Relaxed structures: HfFePtAl

In HfFePtAl, one Al atom in 8 was replaced by Zn, Ga or In. All runs used one cell of 32 atoms, in which the atoms and the lattice relaxed.

HfFePtAl (F-43m), spin-polarized, relaxed in HSE06:
{"group": "F-43m", "cell": {"a": 6.261}, "sites": [["Al", "4b", 0, 0, 0.5], ["Fe", "4d", 0.25, 0.25, 0.75], ["Hf", "4a", 0, 0, 0], ["Pt", "4c", 0.25, 0.25, 0.25]]}

Zn substituting for Al in HfFePtAl (F-43m), 1 in 8, spin-polarized, relaxed in r2SCAN:
{"group": "F-43m", "cell": {"a": 12.468}, "sites": [["Al", "4c", 0.25, 0.25, 0.25], ["Al", "24f", 0, 0, 0.2503], ["Fe", "16e", 0.1238, 0.1238, 0.6238], ["Fe", "16e", 0.1256, 0.1256, 0.1256], ["Hf", "4a", 0, 0, 0], ["Hf", "4b", 0, 0, 0.5], ["Hf", "24g", 0.0016, 0.25, 0.75], ["Pt", "16e", 0.1236, 0.1236, 0.8764], ["Pt", "16e", 0.1255, 0.1255, 0.3745], ["Zn", "4d", 0.25, 0.25, 0.75]]}

Zn substituting for Al in HfFePtAl (F-43m), 1 in 8, spin-polarized, relaxed in PBEsol:
{"group": "F-43m", "cell": {"a": 12.375}, "sites": [["Al", "4c", 0.25, 0.25, 0.25], ["Al", "24f", 0, 0, 0.2504], ["Fe", "16e", 0.1237, 0.1237, 0.6237], ["Fe", "16e", 0.1256, 0.1256, 0.1256], ["Hf", "4a", 0, 0, 0], ["Hf", "4b", 0, 0, 0.5], ["Hf", "24g", 0.0017, 0.25, 0.75], ["Pt", "16e", 0.1238, 0.1238, 0.8762], ["Pt", "16e", 0.1255, 0.1255, 0.3745], ["Zn", "4d", 0.25, 0.25, 0.75]]}

Zn substituting for Al in HfFePtAl (F-43m), 1 in 8, spin-polarized, relaxed in r2SCAN+rVV10:
{"group": "F-43m", "cell": {"a": 12.429}, "sites": [["Al", "4c", 0.25, 0.25, 0.25], ["Al", "24f", 0, 0, 0.2503], ["Fe", "16e", 0.1239, 0.1239, 0.6239], ["Fe", "16e", 0.1256, 0.1256, 0.1256], ["Hf", "4a", 0, 0, 0], ["Hf", "4b", 0, 0, 0.5], ["Hf", "24g", 0.0017, 0.25, 0.75], ["Pt", "16e", 0.1237, 0.1237, 0.8763], ["Pt", "16e", 0.1255, 0.1255, 0.3745], ["Zn", "4d", 0.25, 0.25, 0.75]]}

Zn substituting for Al in HfFePtAl (F-43m), 1 in 8, spin-polarized, relaxed in HSE06 (doubtful):
{"group": "F-43m", "cell": {"a": 12.586}, "sites": [["Al", "4c", 0.25, 0.25, 0.25], ["Al", "24f", 0, 0, 0.2459], ["Fe", "16e", 0.1257, 0.1257, 0.1257], ["Fe", "16e", 0.1259, 0.1259, 0.6259], ["Hf", "4a", 0, 0, 0], ["Hf", "4b", 0, 0, 0.5], ["Hf", "24g", 0.0019, 0.25, 0.25], ["Pt", "16e", 0.123, 0.123, 0.377], ["Pt", "16e", 0.1241, 0.1241, 0.8759], ["Zn", "4d", 0.25, 0.25, 0.75]]}

Ga substituting for Al in HfFePtAl (F-43m), 1 in 8, spin-polarized, relaxed in r2SCAN:
{"group": "F-43m", "cell": {"a": 12.478}, "sites": [["Al", "4c", 0.25, 0.25, 0.25], ["Al", "24f", 0, 0, 0.2504], ["Fe", "16e", 0.1246, 0.1246, 0.6246], ["Fe", "16e", 0.1256, 0.1256, 0.1256], ["Ga", "4d", 0.25, 0.25, 0.75], ["Hf", "4a", 0, 0, 0], ["Hf", "4b", 0, 0, 0.5], ["Hf", "24g", 0.0006, 0.25, 0.75], ["Pt", "16e", 0.1238, 0.1238, 0.8762], ["Pt", "16e", 0.1252, 0.1252, 0.3748]]}

Ga substituting for Al in HfFePtAl (F-43m), 1 in 8, spin-polarized, relaxed in PBEsol:
{"group": "F-43m", "cell": {"a": 12.388}, "sites": [["Al", "4c", 0.25, 0.25, 0.25], ["Al", "24f", 0, 0, 0.2504], ["Fe", "16e", 0.1246, 0.1246, 0.6246], ["Fe", "16e", 0.1255, 0.1255, 0.1255], ["Ga", "4d", 0.25, 0.25, 0.75], ["Hf", "4a", 0, 0, 0], ["Hf", "4b", 0, 0, 0.5], ["Hf", "24g", 0.0006, 0.25, 0.75], ["Pt", "16e", 0.1239, 0.1239, 0.8761], ["Pt", "16e", 0.1252, 0.1252, 0.3748]]}

Ga substituting for Al in HfFePtAl (F-43m), 1 in 8, spin-polarized, relaxed in r2SCAN+rVV10:
{"group": "F-43m", "cell": {"a": 12.439}, "sites": [["Al", "4c", 0.25, 0.25, 0.25], ["Al", "24f", 0, 0, 0.2504], ["Fe", "16e", 0.1246, 0.1246, 0.6246], ["Fe", "16e", 0.1255, 0.1255, 0.1255], ["Ga", "4d", 0.25, 0.25, 0.75], ["Hf", "4a", 0, 0, 0], ["Hf", "4b", 0, 0, 0.5], ["Hf", "24g", 0.0006, 0.25, 0.75], ["Pt", "16e", 0.1238, 0.1238, 0.8762], ["Pt", "16e", 0.1252, 0.1252, 0.3748]]}

In substituting for Al in HfFePtAl (F-43m), 1 in 8, spin-polarized, relaxed in r2SCAN:
{"group": "F-43m", "cell": {"a": 12.53}, "sites": [["Al", "4c", 0.25, 0.25, 0.25], ["Al", "24f", 0, 0, 0.2507], ["Fe", "16e", 0.1223, 0.1223, 0.6223], ["Fe", "16e", 0.126, 0.126, 0.126], ["Hf", "4a", 0, 0, 0], ["Hf", "4b", 0, 0, 0.5], ["Hf", "24g", 0.0006, 0.25, 0.25], ["In", "4d", 0.25, 0.25, 0.75], ["Pt", "16e", 0.1216, 0.1216, 0.8784], ["Pt", "16e", 0.1255, 0.1255, 0.3745]]}

In substituting for Al in HfFePtAl (F-43m), 1 in 8, spin-polarized, relaxed in PBEsol:
{"group": "F-43m", "cell": {"a": 12.436}, "sites": [["Al", "4c", 0.25, 0.25, 0.25], ["Al", "24f", 0, 0, 0.2508], ["Fe", "16e", 0.1222, 0.1222, 0.6222], ["Fe", "16e", 0.1259, 0.1259, 0.1259], ["Hf", "4a", 0, 0, 0], ["Hf", "4b", 0, 0, 0.5], ["Hf", "24g", 0.0005, 0.25, 0.25], ["In", "4d", 0.25, 0.25, 0.75], ["Pt", "16e", 0.1216, 0.1216, 0.8784], ["Pt", "16e", 0.1255, 0.1255, 0.3745]]}

In substituting for Al in HfFePtAl (F-43m), 1 in 8, spin-polarized, relaxed in r2SCAN+rVV10:
{"group": "F-43m", "cell": {"a": 12.49}, "sites": [["Al", "4c", 0.25, 0.25, 0.25], ["Al", "24f", 0, 0, 0.2507], ["Fe", "16e", 0.1223, 0.1223, 0.6223], ["Fe", "16e", 0.1259, 0.1259, 0.1259], ["Hf", "4a", 0, 0, 0], ["Hf", "4b", 0, 0, 0.5], ["Hf", "24g", 0.0006, 0.25, 0.25], ["In", "4d", 0.25, 0.25, 0.75], ["Pt", "16e", 0.1217, 0.1217, 0.8783], ["Pt", "16e", 0.1255, 0.1255, 0.3745]]}

In substituting for Al in HfFePtAl (F-43m), 1 in 8, spin-polarized, relaxed in HSE06 (doubtful):
{"group": "F-43m", "cell": {"a": 12.642}, "sites": [["Al", "4c", 0.25, 0.25, 0.25], ["Al", "24f", 0, 0, 0.2458], ["Fe", "16e", 0.1233, 0.1233, 0.6233], ["Fe", "16e", 0.126, 0.126, 0.126], ["Hf", "4a", 0, 0, 0], ["Hf", "4b", 0, 0, 0.5], ["Hf", "24g", 0.0037, 0.25, 0.25], ["In", "4d", 0.25, 0.25, 0.75], ["Pt", "16e", 0.1224, 0.1224, 0.8776], ["Pt", "16e", 0.1227, 0.1227, 0.3773]]}
